Sr2IrPt (R3m)

Sr2IrPt was built from Sr2IrNi (R3m) by replacing Ni by Pt.

The geometry is from r2SCAN (VASP, 500 eV cutoff) under symmetry constraints. Single-point runs followed with the hybrid HSE06 (VASP). Values from PBEsol (Quantum ESPRESSO) and the machine-learned potential PET-OMat-S follow a separate relaxation.

Computing times, on virtual CPUs of a shared Intel Xeon server
Method | k-points | One run
r2SCAN (VASP) | 10×10×10 | not given
r2SCAN (GPAW) | 10×10×10 | 11 min on 8 CPUs
PBEsol (Quantum ESPRESSO) | 10×10×10 | not given
revTPSS (VASP) | 10×10×10 | not given
HSE06 (VASP) | 8×8×8 | not given
PET-OMat-S | n/a | under 1 s on 1 CPU
One run is the wall time to compute the 4-atom cell from scratch, at fixed geometry with those k-points, plus any analysis of its bands, orbitals and charges, which differs between methods. HSE06 (VASP) takes its exact exchange from every second k-point along each axis.

The Fermi velocity is from interpolated bands, which at times puts it 10 to 20% too low. HSE06 tends to make a metal's bands too wide and its moments too large, so a GGA is often nearer to measurement. The density of states is a broadened average over interpolated bands, and can be 20% or more from the value at the Fermi level itself.

{"space_group": "R3m (No. 160, hexagonal axes)", "abc_angstrom": [4.407, 4.407, 24.355], "angles": [90, 90, 120], "sites": [["Pt", "3a", 0, 0, 0.5846], ["Sr", "3a", 0, 0, 0.9968], ["Sr", "3a", 0, 0, 0.839], ["Ir", "3a", 0, 0, 0.2512]]}

Property | r2SCAN | HSE06 | PBEsol | PET-OMat-S
Formation energy (eV/atom) | −0.537 | n/a | −0.398 | −0.481
Volume per atom (Å³) | 34.14 | n/a | 32.70 | 34.57
Density of states at E_F (states/eV per atom) | 0.79 | 0.38 | 0.80 | n/a
Mean Fermi velocity (10⁵ m/s) | 3.1 | 6.2 | 2.9 | n/a

It has no band gap in r2SCAN, and the states at the Fermi level are mainly Ir d and Pt d. It has none in HSE06 either.

At 0 K, PET-OMat-S finds almost no stiffness against one strain.